Computed properties of Cs4Au2AsSb (Amm2)

The starting structure is a calculated one from the Open Quantum Materials Database.

The geometry is from r2SCAN (VASP, 450 eV cutoff) under symmetry constraints. Single-point runs followed with the hybrid HSE06 (VASP). Values from PBEsol (VASP) and the machine-learned potential PET-OMat-S follow a separate relaxation.

Computing times, on virtual CPUs of a shared Intel Xeon server
Method | k-points | One run
r2SCAN (VASP) | 5×6×6 | not given
r2SCAN (GPAW) | 5×6×6 | 4.4 min on 8 CPUs
PBEsol (VASP) | 5×6×6 | not given
TASK (VASP) | 5×6×6 | not given
r2SCAN0 (VASP) | 3×3×3 | not given
HSE06 (VASP) | 3×3×3 | not given
PET-OMat-S | n/a | under 1 s on 1 CPU
One run is the wall time to compute the 8-atom cell from scratch, at fixed geometry with those k-points, plus any analysis of its bands, orbitals and charges, which differs between methods.

Spin-orbit coupling is left out of the properties listed below, though the crystal holds Sb.

The crystal is orthorhombic (Amm2). Its primitive cell in POSCAR format:
Cs4Au2AsSb
1.0
7.0465 0 0
0 5.7292 3.9464
0 -5.7292 3.9464
As Sb Cs Au
1 1 4 2
Direct
0.5 0.9193 0.9193
0 0.4426 0.4426
0 0.1591 0.8309
0 0.8309 0.1591
0.5 0.5019 0.1592
0.5 0.1592 0.5019
0.27 0.6796 0.6796
0.73 0.6796 0.6796

Property | r2SCAN | HSE06 | PBEsol | PET-OMat-S
Band gap (eV) | 1.22 | 1.60 | 0.89 | n/a
Formation energy (eV/atom) | −0.633 | n/a | −0.489 | −0.523
Volume per atom (Å³) | 39.83 | n/a | 37.81 | 41.40
Bulk modulus (GPa) | n/a | n/a | n/a | 14
Harmonic-mean electron mass (m_e) | 0.472 | n/a | 0.438 | n/a
Harmonic-mean hole mass (m_e) | 1.12 | n/a | 0.93 | n/a

In r2SCAN the gap is indirect; the valence edge is mainly Au d, As p and Sb p; the conduction edge is mainly Cs d and Au p. r2SCAN0 typically makes a semiconductor's gap 0.7 eV too wide. The hybrid r2SCAN0 in the program VASP disagrees on the band gap, giving 2.38 eV.

At 0 K, PET-OMat-S finds no imaginary vibration in a supercell of 64 atoms.